Relaxed structures: C2GeSi

Hydrostatic pressure was applied to C2GeSi. The atoms and the lattice relaxed at each pressure.

C2GeSi (C2/m), unstable to distortion according to a learned potential, relaxed in PBE (Quantum ESPRESSO):
{"group": "C2/m", "cell": {"a": 9.358, "b": 2.777, "c": 7.015, "beta": 94.56}, "sites": [["C", "4i", 0.0511, 0.5, 0.4291], ["C", "4i", 0.2153, 0.5, 0.4551], ["Ge", "4i", 0.0062, 0, 0.2108], ["Si", "4i", 0.245, 0.5, 0.1625]]}

C2GeSi (C2/m), at 1.5 GPa, relaxed in PBE (Quantum ESPRESSO):
{"group": "C2/m", "cell": {"a": 9.338, "b": 2.766, "c": 6.98, "beta": 94.6}, "sites": [["C", "4i", 0.0511, 0.5, 0.4288], ["C", "4i", 0.2153, 0.5, 0.4549], ["Ge", "4i", 0.0059, 0, 0.2096], ["Si", "4i", 0.2449, 0.5, 0.1621]]}

C2GeSi (C2/m), at 3 GPa, relaxed in PBE (Quantum ESPRESSO):
{"group": "C2/m", "cell": {"a": 9.319, "b": 2.756, "c": 6.947, "beta": 94.63}, "sites": [["C", "4i", 0.051, 0.5, 0.4286], ["C", "4i", 0.2154, 0.5, 0.4548], ["Ge", "4i", 0.0056, 0, 0.2085], ["Si", "4i", 0.2449, 0.5, 0.1616]]}

C2GeSi (C2/m), at 6 GPa, relaxed in PBE (Quantum ESPRESSO):
{"group": "C2/m", "cell": {"a": 9.283, "b": 2.736, "c": 6.894, "beta": 94.69}, "sites": [["C", "4i", 0.051, 0.5, 0.4282], ["C", "4i", 0.2155, 0.5, 0.4546], ["Ge", "4i", 0.005, 0, 0.2067], ["Si", "4i", 0.2447, 0.5, 0.1611]]}
